Relaxed structures: TiCu

The crystal structure of TiCu was changed from P-6m2 to P4/nmm, P4/mmm or CsCl type. The composition was held, and the atoms and the lattice relaxed within each structure's symmetry.

TiCu (P-6m2), unstable to distortion according to a learned potential, relaxed in PBE (Quantum ESPRESSO):
{"group": "P-6m2", "cell": {"a": 2.702, "c": 4.565}, "sites": [["Cu", "1e", "2/3", "1/3", 0], ["Ti", "1b", 0, 0, 0.5]]}

TiCu (Pm-3m), started as P4/mmm, unstable to distortion according to a learned potential, relaxed in PBE (Quantum ESPRESSO):
{"group": "Pm-3m", "cell": {"a": 3.075}, "sites": [["Cu", "1a", 0, 0, 0], ["Ti", "1b", 0.5, 0.5, 0.5]]}
